Relaxed structures: NaInSe2

Biaxial strain was applied to NaInSe2 in the (0001) plane. Positive strain is tensile. The atoms and the rest of the lattice relaxed, so that the only stress is the imposed one.

NaInSe2 (R-3m), relaxed in PBE+rVV10L (VASP):
{"group": "R-3m", "cell": {"a": 4.014, "c": 20.967}, "sites": [["In", "3a", 0, 0, 0], ["Na", "3b", 0, 0, 0.5], ["Se", "6c", 0, 0, 0.259]]}

NaInSe2 (R-3m), relaxed in PBE (CP2K):
{"group": "R-3m", "cell": {"a": 4.056, "c": 21.273}, "sites": [["In", "3a", 0, 0, 0], ["Na", "3b", 0, 0, 0.5], ["Se", "6c", 0, 0, 0.2599]]}

NaInSe2 (R-3m), +1.2% biaxial strain in the (0001) plane, relaxed in PBEsol (Quantum ESPRESSO):
{"group": "R-3m", "cell": {"a": 4.017, "c": 20.674}, "sites": [["In", "3a", 0, 0, 0], ["Na", "3b", 0, 0, 0.5], ["Se", "6c", 0, 0, 0.2597]]}

NaInSe2 (R-3m), +1.2% biaxial strain in the (0001) plane, relaxed in PBE+rVV10L (VASP):
{"group": "R-3m", "cell": {"a": 4.062, "c": 20.783}, "sites": [["In", "3a", 0, 0, 0], ["Na", "3b", 0, 0, 0.5], ["Se", "6c", 0, 0, 0.2591]]}

NaInSe2 (R-3m), +1.2% biaxial strain in the (0001) plane, relaxed in PBE (CP2K):
{"group": "R-3m", "cell": {"a": 4.104, "c": 21.11}, "sites": [["In", "3a", 0, 0, 0], ["Na", "3b", 0, 0, 0.5], ["Se", "6c", 0, 0, 0.2601]]}

NaInSe2 (R-3m), +2.4% biaxial strain in the (0001) plane, relaxed in PBEsol (Quantum ESPRESSO):
{"group": "R-3m", "cell": {"a": 4.064, "c": 20.485}, "sites": [["In", "3a", 0, 0, 0], ["Na", "3b", 0, 0, 0.5], ["Se", "6c", 0, 0, 0.2598]]}

NaInSe2 (R-3m), +2.4% biaxial strain in the (0001) plane, relaxed in PBE+rVV10L (VASP):
{"group": "R-3m", "cell": {"a": 4.11, "c": 20.595}, "sites": [["In", "3a", 0, 0, 0], ["Na", "3b", 0, 0, 0.5], ["Se", "6c", 0, 0, 0.2592]]}

NaInSe2 (R-3m), +2.4% biaxial strain in the (0001) plane, relaxed in PBE (CP2K):
{"group": "R-3m", "cell": {"a": 4.153, "c": 20.945}, "sites": [["In", "3a", 0, 0, 0], ["Na", "3b", 0, 0, 0.5], ["Se", "6c", 0, 0, 0.2603]]}

NaInSe2 (R-3m), +3.6% biaxial strain in the (0001) plane, relaxed in PBEsol (Quantum ESPRESSO):
{"group": "R-3m", "cell": {"a": 4.112, "c": 20.291}, "sites": [["In", "3a", 0, 0, 0], ["Na", "3b", 0, 0, 0.5], ["Se", "6c", 0, 0, 0.2599]]}

NaInSe2 (R-3m), +3.6% biaxial strain in the (0001) plane, relaxed in PBE+rVV10L (VASP):
{"group": "R-3m", "cell": {"a": 4.158, "c": 20.402}, "sites": [["In", "3a", 0, 0, 0], ["Na", "3b", 0, 0, 0.5], ["Se", "6c", 0, 0, 0.2593]]}

NaInSe2 (R-3m), +3.6% biaxial strain in the (0001) plane, relaxed in PBE (CP2K):
{"group": "R-3m", "cell": {"a": 4.202, "c": 20.777}, "sites": [["In", "3a", 0, 0, 0], ["Na", "3b", 0, 0, 0.5], ["Se", "6c", 0, 0, 0.2604]]}

NaInSe2 (R-3m), +3.6% biaxial strain in the (0001) plane, other dimensions held, relaxed in PBEsol (Quantum ESPRESSO):
{"group": "R-3m", "cell": {"a": 4.112, "c": 20.859}, "sites": [["In", "3a", 0, 0, 0], ["Na", "3b", 0, 0, 0.5], ["Se", "6c", 0, 0, 0.2613]]}

NaInSe2 (R-3m), +3.6% biaxial strain in the (0001) plane, other dimensions held, relaxed in PBE+rVV10L (VASP):
{"group": "R-3m", "cell": {"a": 4.158, "c": 20.967}, "sites": [["In", "3a", 0, 0, 0], ["Na", "3b", 0, 0, 0.5], ["Se", "6c", 0, 0, 0.2606]]}

NaInSe2 (R-3m), +3.6% biaxial strain in the (0001) plane, other dimensions held, relaxed in PBE (CP2K):
{"group": "R-3m", "cell": {"a": 4.202, "c": 21.273}, "sites": [["In", "3a", 0, 0, 0], ["Na", "3b", 0, 0, 0.5], ["Se", "6c", 0, 0, 0.2615]]}
